Relaxed structures from a DFT study of Au on Zr's site in PbZrO3 (Pbam)

They can include metastable forms and reference structures, such as a clean host or a free molecule. Learned potentials proposed many of the starting structures, and made any amorphous part.

A periodic cell (1 Au, 48 O, 16 Pb and 15 Zr atoms, charge -2, net moment 1 μB), relaxed in HSE06:
80
Lattice="-5.9157 0 8.2202 5.9157 0 8.2202 0 11.8259 0" pbc="T T T"
O -0.251 9.112 1.831
O 0.351 2.495 1.929
Au 0.502 4.485 2.037
O 0.325 6.482 2.123
O -0.006 11.795 2.469
Pb 1.808 7.328 3.849
Pb 1.187 1.596 3.919
O -1.34 1.804 4.115
O -1.593 7.712 4.116
O 1.309 10.004 4.122
Pb -1.103 10.405 4.118
O 1.558 4.11 4.155
Pb -1.84 4.47 4.197
O -2.926 5.9 5.805
O -0.031 11.782 5.87
O -2.943 0.006 6.039
O -0.011 5.91 6.048
O 2.972 5.91 5.971
Zr 1.56 10.381 6.137
O 3.009 11.791 6.077
Zr -1.509 1.481 6.158
Zr 4.375 1.466 6.157
Zr 1.387 4.471 6.161
Zr -1.401 7.389 6.189
O -3.122 8.734 6.224
Zr -4.337 10.354 6.184
O -2.816 3.055 6.43
O 2.844 8.8 6.436
O -0.127 8.97 6.419
O 0.154 2.846 6.453
O 3.076 3.013 6.462
Pb 4.084 4.375 8.123
Pb 1.81 7.454 8.082
Pb -1.139 10.267 8.144
Pb 4.728 10.269 8.147
O -1.164 1.128 8.226
O 4.77 1.156 8.224
Pb -4.688 1.543 8.178
Pb 1.197 1.601 8.195
O 1.796 4.737 8.239
O -4.213 4.801 8.163
O 4.191 7.116 8.221
O -1.714 7.234 8.227
O 1.19 10.649 8.217
O -4.696 10.66 8.22
Pb -1.98 4.357 8.394
Pb -4.203 7.244 8.428
O 3.187 3.052 9.993
O 2.747 8.736 10.019
O 0.252 2.83 10.072
O -2.627 3.013 10.112
O -0.214 9.114 10.068
O -3.192 8.705 10.198
Zr -1.494 1.374 10.269
Zr 4.359 1.42 10.268
Zr 1.47 4.449 10.287
Zr -1.308 7.381 10.269
Zr 4.414 7.473 10.283
Zr -4.394 10.347 10.277
Zr 1.531 10.358 10.262
O 0.129 5.966 10.385
O -2.98 11.823 10.4
O 2.984 11.784 10.434
O -2.805 6.006 10.547
O 3.12 5.832 10.617
O 0.083 0.033 10.661
Pb -2.093 4.347 11.968
Pb 1.124 1.432 12.341
O -1.317 1.741 12.343
O 1.715 4.103 12.329
O -1.485 7.754 12.332
O 1.318 10.015 12.332
Pb -1.085 10.259 12.395
Pb 1.825 7.442 12.508
O 0.051 0.022 14.061
O 0.092 5.998 14.238
Zr -1.423 7.341 14.344
Zr 1.381 4.439 14.375
O 0.139 2.858 14.616
O -0.194 9.041 14.569

A periodic cell (1 Au, 48 O, 16 Pb and 15 Zr atoms, charge -3), relaxed in HSE06:
80
Lattice="-5.9157 0 8.2202 5.9157 0 8.2202 0 11.8259 0" pbc="T T T"
O -0.276 9.139 1.835
O 0.295 2.516 1.947
Au 0.304 4.524 2.029
O 0.311 6.527 2.099
O -0.02 11.787 2.444
Pb 1.788 7.298 3.82
Pb 1.216 1.66 3.902
O -1.349 1.784 4.123
O -1.572 7.751 4.103
O 1.295 10.004 4.12
Pb -1.103 10.414 4.097
Pb -1.812 4.437 4.159
O 1.723 4.002 4.278
O -2.923 5.933 5.727
O -0.04 11.76 5.898
O -2.952 0.006 6.046
O -0.009 5.901 6.015
O 2.978 5.916 5.996
Zr 1.557 10.379 6.131
O 3.012 11.784 6.081
Zr -1.51 1.465 6.164
Zr 4.373 1.464 6.173
Zr 1.401 4.454 6.185
Zr -1.403 7.375 6.166
O -3.102 8.752 6.224
Zr -4.337 10.347 6.185
O -2.808 3.04 6.422
O 2.846 8.801 6.429
O -0.114 8.952 6.428
O 0.151 2.829 6.469
O 3.063 2.961 6.543
Pb 4.109 4.397 8.132
O -4.052 4.881 8.056
Pb 1.81 7.445 8.066
Pb -1.141 10.265 8.117
O -1.175 1.118 8.235
O 4.772 1.142 8.233
Pb -4.701 1.567 8.22
Pb 1.209 1.591 8.198
O 4.191 7.135 8.223
O -1.71 7.213 8.214
Pb 4.726 10.281 8.155
O 1.189 10.643 8.217
O -4.697 10.66 8.22
O 1.785 4.749 8.259
Pb -1.919 4.347 8.368
Pb -4.213 7.19 8.395
O 3.166 3.049 10.006
O 2.735 8.744 10.014
O 0.242 2.823 10.072
O -2.621 3.014 10.1
O -0.225 9.117 10.06
O -3.194 8.708 10.208
Zr -1.496 1.37 10.271
Zr 4.355 1.421 10.278
Zr 1.458 4.449 10.292
Zr -1.326 7.385 10.259
Zr 4.408 7.477 10.281
Zr -4.402 10.351 10.275
Zr 1.52 10.358 10.263
O -2.985 0 10.402
O 0.12 5.978 10.383
O 2.974 11.778 10.428
O 3.08 5.864 10.645
O -2.809 6.009 10.571
O 0.078 0.036 10.671
Pb -2.047 4.34 11.968
O 1.691 4.088 12.322
O -1.471 7.757 12.332
O 1.31 10.021 12.332
Pb 1.119 1.427 12.355
O -1.327 1.75 12.354
Pb -1.087 10.261 12.409
Pb 1.833 7.407 12.474
O 0.049 0.023 14.056
O 0.101 6.007 14.252
Zr -1.424 7.342 14.338
Zr 1.404 4.446 14.365
O 0.144 2.864 14.648
O -0.196 9.049 14.567

A periodic cell (1 Au, 48 O, 16 Pb and 15 Zr atoms, charge +1), relaxed in DD-RSH-CAM:
80
Lattice="-5.9157 0 8.2202 5.9157 0 8.2202 0 11.8259 0" pbc="T T T"
O 0.073 0.174 2.027
O 0.347 2.933 2.042
O 0.079 5.818 1.991
O -0.161 8.977 1.957
Zr -1.343 7.269 2.085
O 1.671 4.328 3.996
O -1.285 1.715 4.09
Pb 1.115 1.72 4.1
O -1.624 7.513 4.085
O 1.27 10.208 4.108
Pb -1.806 4.168 4.194
Pb -1.118 10.074 4.304
Pb 1.849 7.494 4.395
O 3.139 3.09 6.027
O 2.945 5.964 6.011
O -3.103 8.808 6.038
O -3.024 0.051 6.051
O -2.954 5.919 6.136
O 0.05 5.917 6.116
O 2.751 8.749 6.141
O -0.209 8.985 6.134
O -0.041 11.804 6.09
O 2.997 11.824 6.137
Zr -1.537 1.38 6.164
Zr 4.371 1.458 6.221
O 0.21 2.847 6.155
O -2.745 3.112 6.162
Zr 1.465 4.486 6.187
Zr -1.419 7.263 6.195
Zr -4.366 10.38 6.204
Zr 1.557 10.44 6.187
O 4.638 1.613 8.248
O -1.32 1.671 8.204
Pb 1.099 1.8 8.237
Pb -1.793 4.162 8.209
O 1.705 4.269 8.189
O -1.663 7.534 8.218
O 4.289 7.555 8.215
O 1.269 10.178 8.217
O -4.695 10.394 8.206
O -4.255 4.437 8.274
Pb -1.139 10.002 8.263
Pb 4.778 10.015 8.307
Pb 1.874 7.593 8.368
Pb 4.182 4.296 8.538
Pb -4.064 7.382 8.487
Pb -4.758 1.5 8.558
O 0.15 2.892 10.124
O 3.044 5.867 10.092
O -3.027 0.09 10.225
O 3.205 3.097 10.244
O -2.835 3.196 10.196
Au -4.351 4.471 10.249
O -3.054 5.981 10.164
O 2.784 8.702 10.245
O -3.11 8.795 10.15
O -0.163 8.935 10.155
Zr 4.275 1.327 10.298
Zr -1.475 1.353 10.291
Zr 1.402 4.49 10.308
O 0.028 5.932 10.258
Zr -1.377 7.353 10.327
Zr -4.356 10.371 10.306
Zr 1.497 10.362 10.292
O -0.044 11.802 10.266
O 2.92 11.781 10.294
O -1.328 1.724 12.288
O 1.701 4.35 12.325
O -1.65 7.573 12.33
O 1.236 10.1 12.315
Pb -1.771 4.158 12.443
Pb 1.876 7.645 12.425
Pb 1.112 1.547 12.616
Pb -1.149 10.219 12.579
O -0.011 0.036 14.086
O 0.188 2.847 14.288
O 0.013 5.909 14.337
Zr 1.423 4.486 14.39
Zr -1.386 7.302 14.393
O -0.238 9.053 14.4

A periodic cell (1 Au, 48 O, 16 Pb and 15 Zr atoms, net moment 1 μB), relaxed in DD-RSH-CAM:
80
Lattice="-5.9157 0 8.2202 5.9157 0 8.2202 0 11.8259 0" pbc="T T T"
O 0.276 2.879 1.895
O -0.185 8.971 1.858
Au 1.483 4.449 2.082
Zr -1.472 7.421 2.054
O 0.018 0.045 2.314
O -0.254 5.824 2.261
Pb -1.612 4.465 3.724
Pb 1.082 1.569 3.989
O -1.274 1.771 4.098
O 1.519 4.166 4.058
Pb 1.844 7.354 4.14
O -1.704 7.685 4.132
O 1.298 10.062 4.108
Pb -1.067 10.278 4.26
O 2.901 5.938 5.896
O 0.004 11.808 5.885
O -3.009 5.936 5.956
O 3.02 11.803 6.048
Zr -1.534 1.487 6.149
Zr 1.427 4.463 6.149
O 0.014 5.923 6.065
O -2.882 11.786 6.068
Zr 4.392 1.481 6.161
Zr -1.416 7.306 6.172
Zr -4.323 10.419 6.174
Zr 1.585 10.422 6.15
O 3.123 3.07 6.307
O -3.191 8.715 6.336
O 2.747 8.744 6.339
O -0.247 9.014 6.304
O 0.174 2.833 6.362
O -2.837 3.026 6.456
O -1.163 1.256 8.224
O 4.689 1.368 8.243
Pb -4.768 1.73 8.232
Pb 1.149 1.665 8.171
Pb -1.856 4.309 8.216
Pb 4.117 4.291 8.199
O 1.733 4.558 8.221
O -1.772 7.188 8.224
O 4.14 7.178 8.21
Pb -4.096 7.492 8.228
Pb 1.823 7.576 8.163
Pb -1.108 10.219 8.165
Pb 4.827 10.194 8.184
O -4.7 10.478 8.214
O 1.202 10.498 8.208
O -4.194 4.597 8.315
O 2.78 8.755 10.049
O 0.303 2.744 10.135
O -3.145 8.727 10.087
O -0.152 8.92 10.064
O -2.56 3.092 10.16
O 3.253 3.16 10.183
Zr -1.495 1.329 10.268
Zr 4.337 1.375 10.277
Zr 1.387 4.505 10.286
Zr -1.415 7.408 10.273
Zr -4.369 10.358 10.285
Zr 1.528 10.352 10.296
O 2.912 0.024 10.376
O -0.154 5.794 10.385
O -2.976 11.823 10.387
O -3.088 5.902 10.587
O 2.88 5.926 10.605
O 0.008 11.775 10.582
Pb -1.804 4.333 12.107
Pb 1.118 1.623 12.227
O -1.243 1.774 12.33
O 1.483 4.131 12.345
O -1.69 7.619 12.322
O 1.323 10.028 12.345
Pb 1.856 7.445 12.483
Pb -1.072 10.301 12.526
O -0.013 11.78 14.123
Zr 1.441 4.453 14.337
O 0.001 5.899 14.318
Zr -1.421 7.295 14.375
O -0.243 8.99 14.511
O 0.176 2.835 14.617

A periodic cell (1 Au, 48 O, 16 Pb and 15 Zr atoms, charge -1), relaxed in DD-RSH-CAM:
80
Lattice="-5.9157 0 8.2202 5.9157 0 8.2202 0 11.8259 0" pbc="T T T"
O 0.263 2.753 2.007
Au 1.454 4.343 2.08
O -0.165 9.012 2.176
O 0.024 0.005 2.336
O -0.259 6.145 2.526
Pb -1.562 4.662 3.688
Pb 1.519 7.29 3.661
Pb 1.09 1.559 3.896
Pb -1.045 10.372 3.962
O -1.228 1.588 4.133
O 1.431 4.259 4.071
O 1.319 10.231 4.128
O -1.844 7.621 4.208
Zr -1.537 1.501 6.143
Zr 4.384 1.504 6.122
Zr 1.377 4.437 6.086
O -0.019 5.919 6.109
Zr 1.604 10.397 6.116
O -0.067 11.683 6.135
O -3.081 5.937 6.24
Zr -1.437 7.361 6.17
Zr -4.318 10.419 6.179
O -2.898 11.803 6.209
O 2.998 11.822 6.157
O 0.17 2.793 6.296
O 3.095 3.071 6.297
O 2.886 5.897 6.328
O 2.832 8.76 6.341
O -0.114 8.901 6.334
O -2.887 2.99 6.386
O -3.121 8.776 6.426
Pb 4.212 4.555 7.806
Pb 1.768 7.433 7.855
Pb -1.092 10.408 7.876
Pb 4.803 10.453 7.903
Pb -4.095 7.479 8.049
Pb 1.235 1.742 8.094
O -1.121 1.3 8.225
O 4.677 1.313 8.246
Pb -4.727 1.798 8.154
Pb -1.872 4.364 8.178
O 1.543 4.358 8.221
O 4.175 7.293 8.236
O 1.264 10.416 8.23
O -4.243 4.295 8.328
O -1.747 7.247 8.261
O -4.692 10.378 8.255
Zr 4.346 1.477 10.242
O 0.447 2.623 10.231
O -2.24 3.124 10.175
Zr 1.443 4.475 10.229
Zr 4.386 7.538 10.212
Zr 1.561 10.413 10.218
Zr -1.426 1.345 10.251
O 3.208 3.134 10.35
Zr -1.421 7.429 10.265
O -3.193 8.659 10.255
O -0.154 8.922 10.337
Zr -4.34 10.39 10.255
O 2.957 0.037 10.373
O -0.216 5.701 10.358
O 2.699 8.755 10.352
O -2.931 11.824 10.386
O -3.139 5.843 10.484
O 2.859 5.927 10.55
O 0.022 11.71 10.628
Pb -1.67 4.477 11.911
Pb 1.228 1.709 12.159
Pb 1.791 7.623 12.216
Pb -1.006 10.314 12.228
O -1.637 7.379 12.328
O -1.166 1.647 12.358
O 1.372 4.171 12.364
O 1.349 10.095 12.385
Zr 1.423 4.472 14.332
Zr -1.427 7.397 14.314
O -0.084 11.686 14.371
O -0.141 5.788 14.535
O -0.128 8.906 14.514
O 0.117 2.847 14.653

A periodic cell (1 Au, 48 O, 16 Pb and 15 Zr atoms, charge -2, net moment 1 μB), relaxed in DD-RSH-CAM:
80
Lattice="-5.9157 0 8.2202 5.9157 0 8.2202 0 11.8259 0" pbc="T T T"
O 0.323 2.515 1.936
O -0.255 9.123 1.9
Au 0.472 4.501 2.024
O 0.317 6.491 2.112
O 0.005 11.8 2.437
Pb 1.797 7.38 3.783
Pb 1.127 1.643 3.922
O -1.294 1.766 4.116
O -1.611 7.663 4.124
O 1.295 10.042 4.122
Pb -1.069 10.38 4.082
O 1.588 4.148 4.175
Pb -1.889 4.464 4.26
O -2.927 5.906 5.836
O -0.033 11.77 5.921
O -2.939 0.016 6.081
Zr 4.373 1.442 6.148
O -0.025 5.901 6.091
Zr 1.568 10.406 6.13
O 3.007 11.799 6.077
Zr -1.506 1.459 6.158
Zr 1.376 4.479 6.165
O 2.96 5.926 6.161
Zr -1.392 7.385 6.199
O -3.125 8.752 6.163
Zr -4.331 10.401 6.189
O 0.17 2.838 6.407
O 3.103 3.009 6.449
O -2.774 3.081 6.361
O 2.837 8.808 6.387
O -0.128 8.965 6.389
Pb 1.87 7.499 8.012
Pb 4.016 4.324 8.1
Pb -1.083 10.224 8.139
O -1.173 1.237 8.227
O 4.764 1.219 8.221
Pb -4.762 1.554 8.174
Pb 1.16 1.682 8.221
O 1.75 4.584 8.249
O -4.203 4.721 8.155
O -1.679 7.34 8.233
O 4.24 7.32 8.217
Pb 4.76 10.16 8.155
O 1.209 10.546 8.216
O -4.705 10.579 8.219
Pb -1.989 4.293 8.357
Pb -4.167 7.173 8.51
O 3.176 3.02 10.02
O 0.27 2.823 10.133
O -2.601 3.01 10.128
O 2.756 8.745 10.084
O -0.22 9.113 10.119
O -3.237 8.689 10.241
Zr -1.5 1.333 10.27
Zr 4.347 1.411 10.264
Zr 1.476 4.467 10.296
Zr -1.269 7.37 10.267
Zr 4.391 7.461 10.296
Zr -4.396 10.375 10.274
Zr 1.542 10.363 10.266
O 0.094 5.929 10.359
O -2.964 11.804 10.366
O 2.996 11.769 10.411
O 3.134 5.812 10.517
O -2.828 6.04 10.467
O 0.104 0.049 10.594
Pb -2.119 4.336 11.895
Pb 1.077 1.485 12.288
O -1.291 1.717 12.338
O 1.733 4.138 12.335
O -1.512 7.699 12.329
O 1.307 10.063 12.338
Pb -1.063 10.189 12.425
Pb 1.857 7.536 12.593
O 0.056 0.029 14.101
O 0.069 5.972 14.272
Zr -1.409 7.323 14.342
Zr 1.368 4.449 14.375
O -0.197 9.043 14.491
O 0.159 2.851 14.593

A periodic cell (1 Au, 48 O, 16 Pb and 15 Zr atoms, charge -3), relaxed in DD-RSH-CAM:
80
Lattice="-5.9157 0 8.2202 5.9157 0 8.2202 0 11.8259 0" pbc="T T T"
O -0.281 9.154 1.919
O 0.271 2.52 1.96
Au 0.288 4.531 2.033
O 0.293 6.534 2.098
O -0.015 11.787 2.398
Pb 1.782 7.354 3.748
Pb 1.159 1.718 3.914
Pb -1.074 10.372 4.027
O -1.309 1.74 4.127
O -1.591 7.714 4.109
O 1.279 10.065 4.121
Pb -1.869 4.434 4.185
O 1.737 4.03 4.293
O -2.919 5.939 5.741
O -0.048 11.744 5.981
O -2.953 0.011 6.091
O -0.023 5.89 6.06
Zr 1.564 10.409 6.122
O 3.009 11.799 6.083
Zr -1.509 1.439 6.16
Zr 4.377 1.446 6.167
Zr 1.393 4.467 6.193
O 2.961 5.936 6.168
Zr -1.389 7.372 6.178
O -3.116 8.756 6.158
Zr -4.332 10.381 6.19
O 0.169 2.82 6.421
O -2.775 3.054 6.375
O 2.842 8.814 6.38
O -0.106 8.942 6.406
O 3.094 2.964 6.526
O -4.022 4.832 8.035
Pb 1.869 7.506 7.992
Pb 4.04 4.338 8.124
Pb -1.081 10.241 8.096
O -1.18 1.221 8.237
O 4.763 1.192 8.232
Pb -4.768 1.571 8.227
Pb 1.171 1.67 8.214
O -1.687 7.294 8.215
O 4.241 7.321 8.219
Pb 4.758 10.192 8.176
O -4.71 10.583 8.219
O 1.209 10.554 8.217
Pb -1.91 4.261 8.308
O 1.736 4.591 8.27
Pb -4.187 7.094 8.466
O 3.164 3.027 10.043
O 0.256 2.818 10.129
O -2.593 3.016 10.112
O 2.749 8.76 10.069
O -0.227 9.114 10.102
Zr -1.5 1.343 10.272
Zr 4.345 1.408 10.278
Zr 1.449 4.466 10.3
Zr -1.296 7.383 10.253
Zr 4.389 7.464 10.288
O -3.21 8.719 10.277
Zr -4.389 10.376 10.27
Zr 1.526 10.358 10.266
O -2.98 0.001 10.367
O 0.077 5.94 10.353
O 2.981 11.764 10.417
O -2.842 6.059 10.497
O 0.096 0.054 10.61
O 3.09 5.843 10.56
Pb -2.079 4.341 11.881
Pb 1.072 1.452 12.302
O 1.703 4.118 12.327
O -1.48 7.7 12.334
O 1.294 10.074 12.338
O -1.302 1.734 12.351
Pb -1.068 10.181 12.437
Pb 1.871 7.494 12.561
O 0.055 0.031 14.093
O 0.092 5.985 14.296
Zr -1.404 7.321 14.339
Zr 1.396 4.441 14.358
O -0.204 9.054 14.495
O 0.157 2.865 14.645

A periodic cell (48 O, 16 Pb and 16 Zr atoms), relaxed in DD-RSH-CAM:
80
Lattice="-5.9157 0 8.2202 5.9157 0 8.2202 0 11.8259 0" pbc="T T T"
Zr 1.371 4.499 2.046
Zr -1.429 7.355 2.04
O 0.19 2.788 2.139
O -0.077 5.861 2.146
O -0.165 8.933 2.208
O -0.026 11.757 2.296
Pb -1.877 4.345 3.849
Pb -1.098 10.278 3.869
Pb 1.109 1.688 3.954
Pb 1.797 7.647 3.954
O 1.637 4.246 4.14
O -1.255 1.59 4.156
O -1.756 7.451 4.155
O 1.313 10.156 4.151
Zr 4.37 1.455 6.145
Zr 1.372 4.489 6.135
Zr -1.434 7.339 6.147
Zr -4.354 10.413 6.141
Zr 1.559 10.424 6.148
Zr -1.549 1.442 6.16
O -0.074 5.856 6.241
O -2.931 11.8 6.25
O 2.987 11.8 6.242
O 0.191 2.794 6.264
O -2.809 3.05 6.304
O 3.11 3.045 6.313
O -3.149 8.74 6.297
O 2.76 8.722 6.275
O -0.172 8.925 6.291
O -0.041 11.738 6.305
O -3.008 5.885 6.41
O 2.931 5.857 6.375
Pb 4.078 4.422 7.909
Pb -1.129 10.249 7.919
Pb 4.812 10.327 7.922
Pb -1.892 4.353 7.982
Pb -4.103 7.57 8.024
Pb 1.805 7.607 8.039
Pb -4.788 1.727 8.093
Pb 1.155 1.767 8.089
O 1.602 4.243 8.249
O 1.287 10.183 8.248
O 4.669 1.484 8.264
O -1.241 1.559 8.26
O -4.291 4.244 8.265
O 4.176 7.435 8.264
O -1.724 7.473 8.264
O -4.64 10.217 8.256
Zr 1.38 4.5 10.25
Zr -4.362 10.402 10.25
Zr 1.556 10.399 10.248
Zr -1.558 1.431 10.257
Zr 4.36 1.435 10.261
Zr -1.439 7.357 10.261
O 0.196 2.793 10.36
O -2.788 3.047 10.377
O 3.1 3.027 10.416
O -0.07 5.867 10.378
O -3.155 8.731 10.385
O 2.749 8.715 10.369
O -0.172 8.949 10.417
O -2.933 11.793 10.366
O 2.974 11.796 10.382
O -2.971 5.854 10.455
O 2.927 5.866 10.462
O 0.001 11.784 10.514
Pb -1.853 4.356 12.044
Pb 1.126 1.637 12.11
Pb 1.797 7.593 12.133
Pb -1.102 10.264 12.083
O -1.255 1.59 12.365
O 1.627 4.288 12.367
O -1.736 7.465 12.376
O 1.309 10.169 12.364
Zr 1.372 4.484 14.361
Zr -1.429 7.364 14.373
O 0.162 2.819 14.534
O -0.09 5.848 14.504
O -0.163 8.934 14.518
O -0.038 11.747 14.529

A periodic cell (1 Au, 48 O, 16 Pb and 15 Zr atoms, charge -3), relaxed in r2SCAN:
80
Lattice="-5.9157 0 8.2202 5.9157 0 8.2202 0 11.8259 0" pbc="T T T"
O -0.29 9.148 1.839
O 0.324 2.5 1.945
Au 0.327 4.512 2.031
O 0.314 6.523 2.106
O -0.022 11.785 2.468
Pb 1.759 7.287 3.84
Pb 1.258 1.637 3.905
O -1.35 1.811 4.121
O -1.555 7.763 4.106
O 1.296 9.982 4.123
Pb -1.153 10.401 4.066
Pb -1.766 4.44 4.17
O 1.727 4.003 4.262
O -2.922 5.923 5.727
O -0.059 11.74 5.89
O -2.962 0.011 6.034
O -0.012 5.886 6.012
O 2.963 5.932 5.995
Zr 1.55 10.372 6.128
O 3.016 11.782 6.074
Zr -1.502 1.468 6.16
Zr 4.386 1.475 6.174
Zr 1.412 4.431 6.188
Zr -1.411 7.376 6.163
O -3.107 8.744 6.222
Zr -4.353 10.347 6.185
O -2.814 3.039 6.44
O 2.854 8.8 6.442
O 0.156 2.812 6.466
O -0.087 8.927 6.468
O 3.05 2.956 6.554
Pb 1.758 7.398 8.027
Pb 4.15 4.418 8.138
O -4.056 4.896 8.07
Pb -1.172 10.31 8.106
O -1.174 1.092 8.234
O 4.783 1.105 8.236
Pb -4.645 1.55 8.221
Pb 1.26 1.575 8.208
O 4.204 7.1 8.22
O -1.718 7.173 8.213
Pb 4.665 10.305 8.169
O -4.709 10.693 8.22
O 1.187 10.696 8.218
O 1.784 4.779 8.26
Pb -1.889 4.373 8.356
Pb -4.242 7.194 8.393
O 3.16 3.043 9.978
O 2.731 8.741 9.995
O -0.242 9.136 10.04
O 0.246 2.815 10.064
O -2.617 3.038 10.09
O -3.184 8.715 10.202
Zr -1.488 1.389 10.272
Zr 4.368 1.429 10.274
Zr 1.463 4.448 10.294
Zr -1.343 7.397 10.255
Zr 4.386 7.468 10.277
Zr -4.41 10.344 10.274
Zr 1.505 10.343 10.26
O -3.002 0.023 10.409
O 0.121 5.985 10.388
O 2.981 11.771 10.453
O -2.823 6.011 10.58
O 0.081 0.045 10.687
O 3.093 5.844 10.654
Pb -2.018 4.345 11.967
Pb 1.176 1.424 12.339
O 1.691 4.064 12.325
O -1.448 7.777 12.33
O 1.299 9.995 12.329
O -1.336 1.774 12.355
Pb -1.131 10.272 12.405
Pb 1.779 7.4 12.486
O 0.055 0.036 14.03
O 0.123 6.023 14.239
Zr -1.427 7.354 14.34
Zr 1.418 4.435 14.367
O -0.211 9.075 14.574
O 0.128 2.878 14.676
